Relaxed structures: GaAl3O6

The amount of Sn in GaAl3O6 was varied, by putting it in place of one Al atom (site 2 of 3) in cells of 40 and 20 atoms. In each cell the atoms and the lattice relaxed.

Sn substituting for Al (site 2 of 3) in GaAl3O6 (R3), 8.33% Sn, spin-polarized, relaxed in PBE (VASP):
{"group": "R3", "cell": {"a": 9.879, "c": 13.415}, "sites": [["Al", "3a", 0, 0, 0.354], ["Al", "3a", 0, 0, 0.6528], ["Al", "9b", 0.0076, 0.5032, 0.3497], ["Al", "9b", 0.1658, 0.832, 0.4784], ["Al", "9b", 0.1659, 0.8299, 0.9833], ["Ga", "3a", 0, 0, 0.8596], ["Ga", "9b", 0.1697, 0.3411, 0.1922], ["O", "9b", 0.001, 0.3444, 0.7501], ["O", "9b", 0.0124, 0.8083, 0.0762], ["O", "9b", 0.0198, 0.681, 0.5804], ["O", "9b", 0.0229, 0.1791, 0.585], ["O", "9b", 0.1557, 0.1507, 0.7468], ["O", "9b", 0.1576, 0.0019, 0.2571], ["O", "9b", 0.1597, 0.4799, 0.586], ["O", "9b", 0.1676, 0.674, 0.0817], ["Sn", "3a", 0, 0, 0.1335]]}

Sn substituting for Al (site 2 of 3) in GaAl3O6 (R3), 16.7% Sn, spin-polarized, relaxed in PBE (VASP):
20
Lattice="-2.4955 4.3224 0 4.9911 0 0 0 -2.8816 -9.0677" pbc="T T T"
Al 0 0 -8.941
O 3.92 -1.198 -8.026
O 1.573 -0.329 -8.026
O -0.502 1.527 -8.026
Sn 2.496 1.441 -7.275
Ga 2.496 -1.441 -6.356
O 0.735 -1.519 -5.532
O 3.308 0.123 -5.532
O 0.948 1.396 -5.532
Al 0 0 -4.671
Al 2.496 1.441 -4.252
O 1.555 -0.007 -3.405
O -0.771 1.35 -3.405
O 1.712 2.979 -3.405
Al 0 2.882 -2.584
Ga 0 0 -1.953
O 3.21 -0.12 -1.166
O 0.787 1.603 -1.166
O -1.501 2.839 -1.166
Al 2.496 1.441 -0.256
